C12H32N2S9 (C2)

This crystal was derived from C12H32N2O9 (C2) by replacing O by S.

Structure relaxed by rVV10 in a DFT program. Relaxed separately: the hybrid HSE06+D3(BJ).

Computing times, on virtual CPUs of a shared Intel Xeon server
Method | k-points | One run
rVV10 | 3×3×2 | 2 min on 1 CPU
r2SCAN+D3(BJ) | 3×3×2 | 2.1 min on 1 CPU
HSE03 | 2×2×2 | 1.7 min on 2 CPUs
HSE06+D3(BJ) | 2×2×2 | 77 s on 2 CPUs
One run is the wall time to compute the 55-atom cell from scratch, at fixed geometry with those k-points, plus any analysis of its bands, orbitals and charges, which differs between methods. Semilocal runs correct the energies, forces and stresses of HSE03 and HSE06+D3(BJ) for a coarse k-mesh, and a single run's time leaves them out.

An atom moved by 1.3 Å as the cell relaxed, so its bonds may not be those that it was built with. The formation energy's elemental references include diamond-cubic C and the S8 molecule. HSE06+D3(BJ): In tests on layered crystals, this functional made a layer's own lattice about 1% too small, and put the layers about 3% too close. The HSE06+D3(BJ) k-mesh is coarse, which can put its gap about 0.05 eV off.

The crystal is monoclinic (C2). Its primitive cell in fractional coordinates:
a, b, c = 7.469, 7.469, 12.622 Å; α, β, γ = 99.27°, 99.27°, 66.39°
H 0.7281 0.7733 0.84
H 0.2267 0.2719 0.16
H 0.8275 0.3774 0.4219
H 0.6226 0.1725 0.5781
H 0.8353 0.6128 0.4519
H 0.3872 0.1647 0.5481
H 0.6166 0.5802 0.4627
H 0.4198 0.3834 0.5373
H 0.0083 0.4051 0.6067
H 0.5949 0.9917 0.3933
H 0.791 0.3701 0.6151
H 0.6299 0.209 0.3849
H 0.6168 0.7446 0.6489
H 0.2554 0.3832 0.3511
H 0.8284 0.9379 0.7196
H 0.0621 0.1716 0.2804
H 0.8521 0.8456 0.5823
H 0.1544 0.1479 0.4177
H 0.0408 0.7295 0.6813
H 0.2705 0.9592 0.3187
H 0.0053 0.5106 0.9168
H 0.4894 0.9947 0.0832
H 0.0791 0.6135 0.8343
H 0.3865 0.9209 0.1657
H 0.0644 0.3912 0.7962
H 0.6088 0.9356 0.2038
H 0.3578 0.9271 0.7602
H 0.0729 0.6422 0.2398
H 0.5748 0.2159 0.9112
H 0.7841 0.4252 0.0888
H 0.063 0.032 0.9465
H 0.968 0.937 0.0535
C 0.6654 0.5111 0.8062
C 0.4889 0.3346 0.1938
C 0.785 0.6301 0.7912
C 0.3699 0.215 0.2088
C 0.778 0.5134 0.4768
C 0.4866 0.222 0.5232
C 0.8463 0.4753 0.5951
C 0.5247 0.1537 0.4049
C 0.7747 0.6664 0.6722
C 0.3336 0.2253 0.3278
C 0.8802 0.8024 0.6643
C 0.1976 0.1198 0.3357
N 0.997 0.5309 0.8365
N 0.4691 0.003 0.1635
S 0.4189 0.6189 0.7784
S 0.3811 0.5811 0.2216
S 0.7884 0.2823 0.8456
S 0.7177 0.2116 0.1544
S 0.3387 0.1211 0.7593
S 0.8789 0.6613 0.2407
S 0.4158 0.173 0.9254
S 0.827 0.5842 0.0746
S 0.1314 0.8686 0

Property | Method and value
Band gap (eV) | rVV10 gives 2.02, HSE06+D3(BJ) gives 3.17
Formation energy (eV/atom) | rVV10 gives −0.168, HSE06+D3(BJ) gives −0.170
Volume per atom (Å³) | rVV10 gives 11.51, HSE06+D3(BJ) gives 11.54
Highest TO phonon at Γ (cm⁻¹) | rVV10 gives 3267, HSE06+D3(BJ) gives 3443

In rVV10 the gap is nearly direct; the valence edge is mainly S p; the conduction edge is mainly C p and S p.

At 0 K, rVV10 finds almost no stiffness against one strain.